Crystal record: CdHgZnS3 (P21)

The starting structure is that of CdS (P6_3mc), with 1/3 of the Cd replaced by Hg and 1/3 of the Cd replaced by Zn in one ordered arrangement.

Method
Our DFT code relaxed the cell in HSE06, with our DFT code's soft PAW datasets, plane waves to 420 eV, Gaussian smearing of 0.02 eV. A copy was also relaxed with r2SCAN (our DFT code) and the machine-learned potential SevenNet-0.

Computing times, on virtual CPUs of a shared AMD EPYC server
Method | k-points | One run
HSE06 (our DFT code) | 4×4×4 | 93 s on 4 CPUs
r2SCAN (our DFT code) | 4×4×4 | 1.8 min on 1 CPU
r2SCAN+D3(BJ) (our DFT code) | 4×4×4 | 61 s on 1 CPU
HISS (our DFT code) | 2×2×2 | 65 s on 1 CPU
SevenNet-0 | n/a | under 1 s on 1 CPU
One run is the wall time to compute the 12-atom cell from scratch, at fixed geometry with those k-points, plus any analysis of its bands, orbitals and charges, which differs between methods.

Spin-orbit coupling is left out of the properties listed below, though the crystal holds Hg. The formation energy's elemental references include the S8 molecule.

Structure
The crystal is monoclinic, P21 (No. 4), with a = 7.030 Å, b = 6.616 Å, c = 7.032 Å, β = 120.0°. Its sites are S 2a (0.018, 0.112, 0.333), 2a (0.335, 0.114, 0.021), 2a (0.355, 0.643, 0.353); Zn 2a (0.339, 0.001, 0.340); Cd 2a (0.334, 0.499, 0.007); Hg 2a (0.008, 0.500, 0.332).

Stability
At 0 K, PBEsol in our DFT code finds no imaginary vibration at the zone centre.

Properties
Property | Method and value
Band gap (eV) | HSE06 gives 1.84, r2SCAN gives 1.23
Formation energy (eV/atom) | HSE06 gives −0.665, r2SCAN gives −0.679, SevenNet-0 gives −0.515
Volume per atom (Å³) | HSE06 gives 23.61, r2SCAN gives 23.44, SevenNet-0 gives 24.39
Bulk modulus (GPa) | SevenNet-0 gives 55
Harmonic-mean electron mass (m_e) | r2SCAN gives 0.133
Harmonic-mean hole mass (m_e) | r2SCAN gives 0.34

In HSE06 the gap is direct. Local-orbital LDA in the program CP2K disagrees on the band gap, giving 0.56 eV. The hybrid HISS in our DFT code disagrees on the band gap, giving 2.31 eV.